Relaxed structures: Zr2TiCo2Si3

Biaxial strain was applied to Zr2TiCo2Si3 in the (001) plane. Positive strain is tensile. Indices refer to the conventional cell of the ordered crystal (Cmc21). The atoms and the rest of the lattice relaxed, so that the only stress is the imposed one.

Zr2TiCo2Si3 (Cmc21), relaxed in r2SCAN:
{"group": "Cmc2_1", "cell": {"a": 3.755, "b": 9.93, "c": 12.682}, "sites": [["Co", "4a", 0, 0.2742, 0.9217], ["Co", "4a", 0, 0.2805, 0.5817], ["Si", "4a", 0, 0.1044, 0.044], ["Si", "4a", 0, 0.114, 0.4613], ["Si", "4a", 0, 0.158, 0.7436], ["Ti", "4a", 0, 0.4231, 0.1134], ["Zr", "4a", 0, 0.1388, 0.2498], ["Zr", "4a", 0, 0.4274, 0.3844]]}

Zr2TiCo2Si3 (Cmc21), relaxed in PBEsol:
{"group": "Cmc2_1", "cell": {"a": 3.734, "b": 9.878, "c": 12.613}, "sites": [["Co", "4a", 0, 0.2733, 0.0802], ["Co", "4a", 0, 0.281, 0.4168], ["Si", "4a", 0, 0.1039, 0.956], ["Si", "4a", 0, 0.1147, 0.5386], ["Si", "4a", 0, 0.1564, 0.256], ["Ti", "4a", 0, 0.4235, 0.8867], ["Zr", "4a", 0, 0.14, 0.7501], ["Zr", "4a", 0, 0.4287, 0.6155]]}

Zr2TiCo2Si3 (Cmc21), relaxed in HSE06:
{"group": "Cmc2_1", "cell": {"a": 3.746, "b": 9.871, "c": 12.65}, "sites": [["Co", "4a", 0, 0.2749, 0.9253], ["Co", "4a", 0, 0.2796, 0.5786], ["Si", "4a", 0, 0.1055, 0.0451], ["Si", "4a", 0, 0.1137, 0.46], ["Si", "4a", 0, 0.1583, 0.743], ["Ti", "4a", 0, 0.4218, 0.1139], ["Zr", "4a", 0, 0.1379, 0.2498], ["Zr", "4a", 0, 0.4254, 0.3842]]}

Zr2TiCo2Si3 (Cmc21), relaxed in HISS:
{"group": "Cmc2_1", "cell": {"a": 3.745, "b": 9.795, "c": 12.621}, "sites": [["Co", "4a", 0, 0.2758, 0.927], ["Co", "4a", 0, 0.2795, 0.577], ["Si", "4a", 0, 0.1063, 0.0456], ["Si", "4a", 0, 0.1139, 0.4594], ["Si", "4a", 0, 0.1593, 0.7428], ["Ti", "4a", 0, 0.42, 0.1142], ["Zr", "4a", 0, 0.1369, 0.2497], ["Zr", "4a", 0, 0.4241, 0.3842]]}

Zr2TiCo2Si3 (Cmc21), -1% biaxial strain in the (001) plane, relaxed in r2SCAN:
{"group": "Cmc2_1", "cell": {"a": 3.718, "b": 9.831, "c": 12.754}, "sites": [["Co", "4a", 0, 0.2735, 0.079], ["Co", "4a", 0, 0.2796, 0.4176], ["Si", "4a", 0, 0.1044, 0.9554], ["Si", "4a", 0, 0.1138, 0.5391], ["Si", "4a", 0, 0.1573, 0.2566], ["Ti", "4a", 0, 0.4229, 0.8868], ["Zr", "4a", 0, 0.1379, 0.7502], ["Zr", "4a", 0, 0.4268, 0.6154]]}

Zr2TiCo2Si3 (Cmc21), -1% biaxial strain in the (001) plane, relaxed in PBEsol:
{"group": "Cmc2_1", "cell": {"a": 3.697, "b": 9.779, "c": 12.693}, "sites": [["Co", "4a", 0, 0.2725, 0.9188], ["Co", "4a", 0, 0.2801, 0.5841], ["Si", "4a", 0, 0.1039, 0.0445], ["Si", "4a", 0, 0.1145, 0.4611], ["Si", "4a", 0, 0.1556, 0.7438], ["Ti", "4a", 0, 0.4233, 0.1131], ["Zr", "4a", 0, 0.139, 0.2499], ["Zr", "4a", 0, 0.4281, 0.3847]]}

Zr2TiCo2Si3 (Cmc21), -1% biaxial strain in the (001) plane, relaxed in HSE06:
{"group": "Cmc2_1", "cell": {"a": 3.709, "b": 9.774, "c": 12.72}, "sites": [["Co", "4a", 0, 0.2742, 0.075], ["Co", "4a", 0, 0.2786, 0.421], ["Si", "4a", 0, 0.1054, 0.9542], ["Si", "4a", 0, 0.1133, 0.5405], ["Si", "4a", 0, 0.158, 0.2572], ["Ti", "4a", 0, 0.4216, 0.8862], ["Zr", "4a", 0, 0.137, 0.7502], ["Zr", "4a", 0, 0.4247, 0.6158]]}

Zr2TiCo2Si3 (Cmc21), -1% biaxial strain in the (001) plane, relaxed in HISS:
{"group": "Cmc2_1", "cell": {"a": 3.707, "b": 9.697, "c": 12.688}, "sites": [["Co", "4a", 0, 0.2753, 0.9268], ["Co", "4a", 0, 0.2786, 0.5774], ["Si", "4a", 0, 0.106, 0.0462], ["Si", "4a", 0, 0.1134, 0.459], ["Si", "4a", 0, 0.1587, 0.7426], ["Ti", "4a", 0, 0.42, 0.1141], ["Zr", "4a", 0, 0.1362, 0.2497], ["Zr", "4a", 0, 0.4234, 0.3842]]}

Zr2TiCo2Si3 (Cmc21), +1% biaxial strain in the (001) plane, relaxed in r2SCAN:
{"group": "Cmc2_1", "cell": {"a": 3.793, "b": 10.029, "c": 12.61}, "sites": [["Co", "4a", 0, 0.2749, 0.9223], ["Co", "4a", 0, 0.2814, 0.5811], ["Si", "4a", 0, 0.1045, 0.0433], ["Si", "4a", 0, 0.1143, 0.4618], ["Si", "4a", 0, 0.1588, 0.7438], ["Ti", "4a", 0, 0.4233, 0.1137], ["Zr", "4a", 0, 0.1399, 0.2498], ["Zr", "4a", 0, 0.4281, 0.3842]]}

Zr2TiCo2Si3 (Cmc21), +1% biaxial strain in the (001) plane, relaxed in PBEsol:
{"group": "Cmc2_1", "cell": {"a": 3.772, "b": 9.976, "c": 12.536}, "sites": [["Co", "4a", 0, 0.2741, 0.0794], ["Co", "4a", 0, 0.282, 0.4176], ["Si", "4a", 0, 0.1039, 0.9567], ["Si", "4a", 0, 0.1148, 0.5382], ["Si", "4a", 0, 0.1573, 0.2559], ["Ti", "4a", 0, 0.4237, 0.8865], ["Zr", "4a", 0, 0.1412, 0.7501], ["Zr", "4a", 0, 0.4293, 0.6157]]}

Zr2TiCo2Si3 (Cmc21), +1% biaxial strain in the (001) plane, relaxed in HSE06:
{"group": "Cmc2_1", "cell": {"a": 3.784, "b": 9.971, "c": 12.58}, "sites": [["Co", "4a", 0, 0.2757, 0.9255], ["Co", "4a", 0, 0.2805, 0.5783], ["Si", "4a", 0, 0.1058, 0.0443], ["Si", "4a", 0, 0.1141, 0.4606], ["Si", "4a", 0, 0.1588, 0.7432], ["Ti", "4a", 0, 0.4217, 0.114], ["Zr", "4a", 0, 0.1389, 0.2498], ["Zr", "4a", 0, 0.4261, 0.3841]]}

Zr2TiCo2Si3 (Cmc21), +1% biaxial strain in the (001) plane, relaxed in HISS:
{"group": "Cmc2_1", "cell": {"a": 3.782, "b": 9.892, "c": 12.558}, "sites": [["Co", "4a", 0, 0.2764, 0.0728], ["Co", "4a", 0, 0.2803, 0.4233], ["Si", "4a", 0, 0.1065, 0.9551], ["Si", "4a", 0, 0.1143, 0.5401], ["Si", "4a", 0, 0.1598, 0.2569], ["Ti", "4a", 0, 0.4201, 0.8856], ["Zr", "4a", 0, 0.1378, 0.7503], ["Zr", "4a", 0, 0.425, 0.6159]]}

Zr2TiCo2Si3 (Cmc21), +2% biaxial strain in the (001) plane, relaxed in r2SCAN:
{"group": "Cmc2_1", "cell": {"a": 3.83, "b": 10.128, "c": 12.538}, "sites": [["Co", "4a", 0, 0.2757, 0.0772], ["Co", "4a", 0, 0.2824, 0.4195], ["Si", "4a", 0, 0.1047, 0.9575], ["Si", "4a", 0, 0.1145, 0.5376], ["Si", "4a", 0, 0.1596, 0.256], ["Ti", "4a", 0, 0.4236, 0.886], ["Zr", "4a", 0, 0.1412, 0.7502], ["Zr", "4a", 0, 0.4289, 0.6161]]}

Zr2TiCo2Si3 (Cmc21), +2% biaxial strain in the (001) plane, relaxed in PBEsol:
{"group": "Cmc2_1", "cell": {"a": 3.809, "b": 10.075, "c": 12.46}, "sites": [["Co", "4a", 0, 0.2749, 0.9214], ["Co", "4a", 0, 0.2831, 0.5818], ["Si", "4a", 0, 0.1039, 0.0426], ["Si", "4a", 0, 0.115, 0.4624], ["Si", "4a", 0, 0.158, 0.7443], ["Ti", "4a", 0, 0.4239, 0.1138], ["Zr", "4a", 0, 0.1425, 0.2499], ["Zr", "4a", 0, 0.4301, 0.3839]]}

Zr2TiCo2Si3 (Cmc21), +2% biaxial strain in the (001) plane, relaxed in HSE06:
{"group": "Cmc2_1", "cell": {"a": 3.821, "b": 10.07, "c": 12.511}, "sites": [["Co", "4a", 0, 0.2765, 0.9258], ["Co", "4a", 0, 0.2814, 0.5779], ["Si", "4a", 0, 0.106, 0.0435], ["Si", "4a", 0, 0.1144, 0.4613], ["Si", "4a", 0, 0.1594, 0.7435], ["Ti", "4a", 0, 0.4218, 0.1142], ["Zr", "4a", 0, 0.1401, 0.2498], ["Zr", "4a", 0, 0.427, 0.3839]]}

Zr2TiCo2Si3 (Cmc21), +2% biaxial strain in the (001) plane, relaxed in HISS:
{"group": "Cmc2_1", "cell": {"a": 3.82, "b": 9.99, "c": 12.495}, "sites": [["Co", "4a", 0, 0.2771, 0.9275], ["Co", "4a", 0, 0.2811, 0.5762], ["Si", "4a", 0, 0.1067, 0.0442], ["Si", "4a", 0, 0.1146, 0.4605], ["Si", "4a", 0, 0.1605, 0.7434], ["Ti", "4a", 0, 0.42, 0.1145], ["Zr", "4a", 0, 0.1388, 0.2497], ["Zr", "4a", 0, 0.4258, 0.384]]}

Zr2TiCo2Si3 (Cmc21), +2% biaxial strain in the (001) plane, other dimensions held, relaxed in r2SCAN:
{"group": "Cmc2_1", "cell": {"a": 3.83, "b": 10.128, "c": 12.682}, "sites": [["Co", "4a", 0, 0.2755, 0.077], ["Co", "4a", 0, 0.2813, 0.4195], ["Si", "4a", 0, 0.1052, 0.9569], ["Si", "4a", 0, 0.1142, 0.5382], ["Si", "4a", 0, 0.1594, 0.2561], ["Ti", "4a", 0, 0.4231, 0.8865], ["Zr", "4a", 0, 0.1404, 0.7502], ["Zr", "4a", 0, 0.4278, 0.6156]]}

Zr2TiCo2Si3 (Cmc21), +2% biaxial strain in the (001) plane, other dimensions held, relaxed in PBEsol:
{"group": "Cmc2_1", "cell": {"a": 3.809, "b": 10.075, "c": 12.613}, "sites": [["Co", "4a", 0, 0.2746, 0.9212], ["Co", "4a", 0, 0.2819, 0.5819], ["Si", "4a", 0, 0.1045, 0.0432], ["Si", "4a", 0, 0.1148, 0.4618], ["Si", "4a", 0, 0.1579, 0.7442], ["Ti", "4a", 0, 0.4234, 0.1133], ["Zr", "4a", 0, 0.1416, 0.2499], ["Zr", "4a", 0, 0.429, 0.3845]]}

Zr2TiCo2Si3 (Cmc21), +2% biaxial strain in the (001) plane, other dimensions held, relaxed in HSE06:
{"group": "Cmc2_1", "cell": {"a": 3.821, "b": 10.07, "c": 12.65}, "sites": [["Co", "4a", 0, 0.2764, 0.9264], ["Co", "4a", 0, 0.2804, 0.5775], ["Si", "4a", 0, 0.1064, 0.0442], ["Si", "4a", 0, 0.1141, 0.4605], ["Si", "4a", 0, 0.1594, 0.7433], ["Ti", "4a", 0, 0.4213, 0.1139], ["Zr", "4a", 0, 0.1392, 0.2498], ["Zr", "4a", 0, 0.4258, 0.3842]]}

Zr2TiCo2Si3 (Cmc21), +2% biaxial strain in the (001) plane, other dimensions held, relaxed in HISS:
{"group": "Cmc2_1", "cell": {"a": 3.82, "b": 9.99, "c": 12.62}, "sites": [["Co", "4a", 0, 0.2771, 0.928], ["Co", "4a", 0, 0.2802, 0.576], ["Si", "4a", 0, 0.1071, 0.0447], ["Si", "4a", 0, 0.1142, 0.4598], ["Si", "4a", 0, 0.1603, 0.7432], ["Ti", "4a", 0, 0.4195, 0.1143], ["Zr", "4a", 0, 0.1382, 0.2496], ["Zr", "4a", 0, 0.4247, 0.3844]]}
